Relaxed structures: CaTiGeO5

In CaTiGeO5, every Ca atom was replaced by Zn or Pb. Each began in the structure of CaTiGeO5, and the atoms and the lattice relaxed within its symmetry.

CaTiGeO5 (C2/c), relaxed in HSE06 (VASP):
{"group": "C2/c", "cell": {"a": 6.703, "b": 8.876, "c": 7.149, "beta": 113.96}, "sites": [["Ca", "4e", 0, 0.3241, 0.75], ["Ge", "4e", 0, 0.3189, 0.25], ["O", "4e", 0, 0.0648, 0.75], ["O", "8f", 0.1019, 0.2091, 0.1052], ["O", "8f", 0.1917, 0.443, 0.4169], ["Ti", "4a", 0, 0, 0]]}

CaTiGeO5 (C2/c), relaxed in PBEsol (Quantum ESPRESSO):
{"group": "C2/c", "cell": {"a": 6.658, "b": 8.86, "c": 7.131, "beta": 113.76}, "sites": [["Ca", "4e", 0, 0.3251, 0.75], ["Ge", "4e", 0, 0.3186, 0.25], ["O", "4e", 0, 0.0669, 0.75], ["O", "8f", 0.1065, 0.2089, 0.1054], ["O", "8f", 0.1904, 0.4436, 0.4225], ["Ti", "4a", 0, 0, 0]]}

ZnTiGeO5 (C2/c), unstable to distortion according to a learned potential, relaxed in PBEsol (Quantum ESPRESSO):
{"group": "C2/c", "cell": {"a": 7.504, "b": 8.093, "c": 7.32, "beta": 119.5}, "sites": [["Ge", "4e", 0, 0.3568, 0.75], ["O", "4e", 0, 0.0656, 0.25], ["O", "8f", 0.0056, 0.2369, 0.9522], ["O", "8f", 0.1961, 0.4908, 0.3455], ["Ti", "4a", 0, 0, 0], ["Zn", "4e", 0, 0.3024, 0.25]]}

ZnTiGeO5 (C2/c), unstable to distortion according to a learned potential, relaxed in r2SCAN (VASP):
{"group": "C2/c", "cell": {"a": 7.498, "b": 8.128, "c": 7.313, "beta": 119.41}, "sites": [["Ge", "4e", 0, 0.3565, 0.75], ["O", "4e", 0, 0.0665, 0.25], ["O", "8f", 0.0037, 0.2377, 0.9512], ["O", "8f", 0.1957, 0.4924, 0.3462], ["Ti", "4a", 0, 0, 0], ["Zn", "4e", 0, 0.3032, 0.25]]}

PbTiGeO5 (C2/c), relaxed in PBEsol (Quantum ESPRESSO):
{"group": "C2/c", "cell": {"a": 6.853, "b": 9.101, "c": 7.248, "beta": 113.87}, "sites": [["Ge", "4e", 0, 0.3158, 0.25], ["O", "4e", 0, 0.0589, 0.75], ["O", "8f", 0.0969, 0.2048, 0.104], ["O", "8f", 0.2005, 0.4315, 0.4166], ["Pb", "4e", 0, 0.3221, 0.75], ["Ti", "4a", 0, 0, 0]]}

PbTiGeO5 (C2/c), relaxed in r2SCAN (VASP):
{"group": "C2/c", "cell": {"a": 6.876, "b": 9.143, "c": 7.265, "beta": 113.88}, "sites": [["Ge", "4e", 0, 0.3151, 0.25], ["O", "4e", 0, 0.0592, 0.75], ["O", "8f", 0.0963, 0.2044, 0.105], ["O", "8f", 0.2004, 0.4298, 0.4152], ["Pb", "4e", 0, 0.3222, 0.75], ["Ti", "4a", 0, 0, 0]]}

PbTiGeO5 (C2/c), held on the lattice of CaTiGeO5, relaxed in HSE06 (VASP):
{"group": "C2/c", "cell": {"a": 6.703, "b": 8.876, "c": 7.149, "beta": 113.97}, "sites": [["Ge", "4e", 0, 0.3137, 0.25], ["O", "4e", 0, 0.061, 0.75], ["O", "8f", 0.1011, 0.2045, 0.1056], ["O", "8f", 0.2004, 0.4275, 0.4238], ["Pb", "4e", 0, 0.3255, 0.75], ["Ti", "4a", 0, 0, 0]]}

PbTiGeO5 (C2/c), held on the lattice of CaTiGeO5, relaxed in PBEsol (Quantum ESPRESSO):
{"group": "C2/c", "cell": {"a": 6.658, "b": 8.86, "c": 7.131, "beta": 113.75}, "sites": [["Ge", "4e", 0, 0.3141, 0.25], ["O", "4e", 0, 0.0624, 0.75], ["O", "8f", 0.104, 0.205, 0.1045], ["O", "8f", 0.1989, 0.4285, 0.4301], ["Pb", "4e", 0, 0.3275, 0.75], ["Ti", "4a", 0, 0, 0]]}

PbTiGeO5 (C2/c), held on the lattice of CaTiGeO5, relaxed in r2SCAN (VASP):
{"group": "C2/c", "cell": {"a": 6.679, "b": 8.903, "c": 7.143, "beta": 113.64}, "sites": [["Ge", "4e", 0, 0.3137, 0.25], ["O", "4e", 0, 0.0626, 0.75], ["O", "8f", 0.1031, 0.2045, 0.1055], ["O", "8f", 0.1989, 0.4272, 0.4279], ["Pb", "4e", 0, 0.3274, 0.75], ["Ti", "4a", 0, 0, 0]]}
